Relaxed structures: Li2AuSn

In Li2AuSn, every Li atom was replaced by Na or Cd. Each began in the structure of Li2AuSn, and the atoms and the lattice relaxed within its symmetry.

Na2AuSn (F-43m), relaxed in PBEsol (VASP):
{"group": "F-43m", "cell": {"a": 6.95}, "sites": [["Au", "4c", 0.25, 0.25, 0.25], ["Na", "4b", 0, 0, 0.5], ["Na", "4d", 0.25, 0.25, 0.75], ["Sn", "4a", 0, 0, 0]]}

Na2AuSn (F-43m), relaxed in LDA (ABINIT):
{"group": "F-43m", "cell": {"a": 6.834}, "sites": [["Au", "4c", 0.25, 0.25, 0.25], ["Na", "4b", 0, 0, 0.5], ["Na", "4d", 0.25, 0.25, 0.75], ["Sn", "4a", 0, 0, 0]]}

Na2AuSn (F-43m), relaxed in r2SCAN (GPAW):
{"group": "F-43m", "cell": {"a": 6.986}, "sites": [["Au", "4c", 0.25, 0.25, 0.25], ["Na", "4b", 0, 0, 0.5], ["Na", "4d", 0.25, 0.25, 0.75], ["Sn", "4a", 0, 0, 0]]}

Na2AuSn (F-43m), relaxed in optB88-vdW (CP2K):
{"group": "F-43m", "cell": {"a": 7.104}, "sites": [["Au", "4c", 0.25, 0.25, 0.25], ["Na", "4b", 0, 0, 0.5], ["Na", "4d", 0.25, 0.25, 0.75], ["Sn", "4a", 0, 0, 0]]}
